SrCaSc2As2O2 (Pm)

This crystal was built from SrScPO (Pmc21) by replacing 50% of the Sr by Ca in an ordered pattern, then replacing P by As.

Method
Structure relaxed by r2SCAN in our DFT code. Relaxed separately: the hybrid HSE06 (our DFT code), PBEsol (GPAW) and the machine-learned potential MACE-MPA-0.

Computing times, on virtual CPUs of a shared Intel Xeon server
Method | k-points | One run
r2SCAN (our DFT code) | 8×6×6 | 3 min on 2 CPUs
PBEsol (GPAW) | 8×6×6 | not given
HSE06 (our DFT code) | 8×6×6 | 3.5 min on 6 CPUs
MACE-MPA-0 | n/a | under 1 s on 1 CPU
One run is the wall time to compute the 8-atom cell from scratch, at fixed geometry with those k-points, plus any analysis of its bands, orbitals and charges, which differs between methods.

An atom moved by 1.0 Å as the cell relaxed, so its bonds may not be those that it was built with. To within 0.02 Å, the relaxed crystal has the higher symmetry Pmm2. A machine-learned potential finds that this structure, once disturbed, distorts and gains at least 66 meV per atom. In a test of crystals so near a higher symmetry, about one in twenty had stopped over 1 meV per atom short of its minimum. The density of states is a broadened average over interpolated bands, and can be 20% or more from the value at the Fermi level itself.

Structure
The crystal is monoclinic (Pm). Its primitive cell in fractional coordinates:
a, b, c = 4.102, 6.871, 6.162 Å; α, β, γ = 90°, 90°, 90°
O 0.5 0.2977 0.937
O 0.5 0.6881 0.437
As 0 0.3025 0.437
As 0 0.7021 0.9371
Sc 0.5 0.4968 0.6867
Sc 0.5 0.497 0.1871
Ca 0 0.1624 0.9371
Sr 0 0.8534 0.4371

Properties
Property | r2SCAN | HSE06 | PBEsol | MACE-MPA-0
Band gap (eV) | 0.22 | 0.61 | 0.00 | n/a
Formation energy (eV/atom) | −2.362 | −2.276 | −2.145 | −2.152
Volume per atom (Å³) | 21.71 | 21.73 | 21.27 | 22.05
Density of states at E_F (states/eV per atom) | n/a | n/a | 0.03 | n/a

Stability
At 0 K, MACE-MPA-0 finds it unstable against strain.